Relaxed structures: Sr2MgBi2

In Sr2MgBi2, every Bi atom was replaced by P or As. Each began in the structure of Sr2MgBi2, and the atoms and the lattice relaxed within its symmetry.

Sr2MgAs2 (Cmc21), relaxed in r2SCAN:
{"group": "Cmc2_1", "cell": {"a": 4.447, "b": 16.827, "c": 7.715}, "sites": [["As", "4a", 0, 0.171, 0.265], ["As", "4a", 0, 0.4402, 0.2], ["Mg", "4a", 0, 0.4051, 0.8482], ["Sr", "4a", 0, 0.0369, 0.9976], ["Sr", "4a", 0, 0.2037, 0.6618]]}

Sr2MgAs2 (Cmc21), relaxed in PBEsol:
{"group": "Cmc2_1", "cell": {"a": 4.414, "b": 16.661, "c": 7.626}, "sites": [["As", "4a", 0, 0.1724, 0.237], ["As", "4a", 0, 0.4395, 0.2981], ["Mg", "4a", 0, 0.4049, 0.6523], ["Sr", "4a", 0, 0.0367, 0.5015], ["Sr", "4a", 0, 0.2036, 0.8385]]}
